Relaxed structures: Mo2WCo5Ni4

Hydrostatic pressure was applied to Mo2WCo5Ni4. The atoms and the lattice relaxed at each pressure.

Mo2WCo5Ni4 (Pmm2), relaxed in r2SCAN (VASP):
{"group": "Pmm2", "cell": {"a": 3.537, "b": 3.645, "c": 10.635}, "sites": [["Co", "1b", 0, 0.5, 0.1653], ["Co", "1c", 0.5, 0, 0.1659], ["Co", "1c", 0.5, 0, 0.5022], ["Co", "1c", 0.5, 0, 0.8327], ["Co", "1d", 0.5, 0.5, 0.332], ["Mo", "1a", 0, 0, 0.0051], ["Mo", "1a", 0, 0, 0.3299], ["Ni", "1b", 0, 0.5, 0.5014], ["Ni", "1b", 0, 0.5, 0.8327], ["Ni", "1d", 0.5, 0.5, 0.6682], ["Ni", "1d", 0.5, 0.5, 0.9985], ["W", "1a", 0, 0, 0.666]]}

Mo2WCo5Ni4 (Pmm2), at 2 GPa, relaxed in r2SCAN (VASP):
{"group": "Pmm2", "cell": {"a": 3.529, "b": 3.636, "c": 10.61}, "sites": [["Co", "1b", 0, 0.5, 0.1653], ["Co", "1c", 0.5, 0, 0.1659], ["Co", "1c", 0.5, 0, 0.5021], ["Co", "1c", 0.5, 0, 0.8328], ["Co", "1d", 0.5, 0.5, 0.332], ["Mo", "1a", 0, 0, 0.005], ["Mo", "1a", 0, 0, 0.3299], ["Ni", "1b", 0, 0.5, 0.5014], ["Ni", "1b", 0, 0.5, 0.8328], ["Ni", "1d", 0.5, 0.5, 0.6682], ["Ni", "1d", 0.5, 0.5, 0.9986], ["W", "1a", 0, 0, 0.666]]}

Mo2WCo5Ni4 (Pmm2), at 2 GPa, relaxed in PBEsol (VASP):
{"group": "Pmm2", "cell": {"a": 3.518, "b": 3.619, "c": 10.572}, "sites": [["Co", "1b", 0, 0.5, 0.1653], ["Co", "1c", 0.5, 0, 0.1658], ["Co", "1c", 0.5, 0, 0.5018], ["Co", "1c", 0.5, 0, 0.8331], ["Co", "1d", 0.5, 0.5, 0.332], ["Mo", "1a", 0, 0, 0.0051], ["Mo", "1a", 0, 0, 0.3298], ["Ni", "1b", 0, 0.5, 0.5011], ["Ni", "1b", 0, 0.5, 0.8329], ["Ni", "1d", 0.5, 0.5, 0.6681], ["Ni", "1d", 0.5, 0.5, 0.9989], ["W", "1a", 0, 0, 0.6661]]}

Mo2WCo5Ni4 (Pmm2), at 4 GPa, relaxed in r2SCAN (VASP):
{"group": "Pmm2", "cell": {"a": 3.521, "b": 3.627, "c": 10.586}, "sites": [["Co", "1b", 0, 0.5, 0.1653], ["Co", "1c", 0.5, 0, 0.1659], ["Co", "1c", 0.5, 0, 0.502], ["Co", "1c", 0.5, 0, 0.8329], ["Co", "1d", 0.5, 0.5, 0.332], ["Mo", "1a", 0, 0, 0.005], ["Mo", "1a", 0, 0, 0.33], ["Ni", "1b", 0, 0.5, 0.5013], ["Ni", "1b", 0, 0.5, 0.8328], ["Ni", "1d", 0.5, 0.5, 0.6682], ["Ni", "1d", 0.5, 0.5, 0.9986], ["W", "1a", 0, 0, 0.666]]}

Mo2WCo5Ni4 (Pmm2), at 4 GPa, relaxed in PBEsol (VASP):
{"group": "Pmm2", "cell": {"a": 3.51, "b": 3.611, "c": 10.548}, "sites": [["Co", "1b", 0, 0.5, 0.1654], ["Co", "1c", 0.5, 0, 0.1658], ["Co", "1c", 0.5, 0, 0.5017], ["Co", "1c", 0.5, 0, 0.8332], ["Co", "1d", 0.5, 0.5, 0.332], ["Mo", "1a", 0, 0, 0.005], ["Mo", "1a", 0, 0, 0.3299], ["Ni", "1b", 0, 0.5, 0.5011], ["Ni", "1b", 0, 0.5, 0.833], ["Ni", "1d", 0.5, 0.5, 0.6681], ["Ni", "1d", 0.5, 0.5, 0.9989], ["W", "1a", 0, 0, 0.6661]]}

Mo2WCo5Ni4 (Pmm2), at 6 GPa, relaxed in r2SCAN (VASP):
{"group": "Pmm2", "cell": {"a": 3.513, "b": 3.619, "c": 10.562}, "sites": [["Co", "1b", 0, 0.5, 0.1653], ["Co", "1c", 0.5, 0, 0.1659], ["Co", "1c", 0.5, 0, 0.502], ["Co", "1c", 0.5, 0, 0.833], ["Co", "1d", 0.5, 0.5, 0.3321], ["Mo", "1a", 0, 0, 0.0049], ["Mo", "1a", 0, 0, 0.33], ["Ni", "1b", 0, 0.5, 0.5013], ["Ni", "1b", 0, 0.5, 0.8329], ["Ni", "1d", 0.5, 0.5, 0.6682], ["Ni", "1d", 0.5, 0.5, 0.9986], ["W", "1a", 0, 0, 0.666]]}

Mo2WCo5Ni4 (Pmm2), at 6 GPa, relaxed in PBEsol (VASP):
{"group": "Pmm2", "cell": {"a": 3.502, "b": 3.602, "c": 10.525}, "sites": [["Co", "1b", 0, 0.5, 0.1654], ["Co", "1c", 0.5, 0, 0.1658], ["Co", "1c", 0.5, 0, 0.5016], ["Co", "1c", 0.5, 0, 0.8332], ["Co", "1d", 0.5, 0.5, 0.332], ["Mo", "1a", 0, 0, 0.0049], ["Mo", "1a", 0, 0, 0.3299], ["Ni", "1b", 0, 0.5, 0.501], ["Ni", "1b", 0, 0.5, 0.833], ["Ni", "1d", 0.5, 0.5, 0.6681], ["Ni", "1d", 0.5, 0.5, 0.9989], ["W", "1a", 0, 0, 0.6661]]}
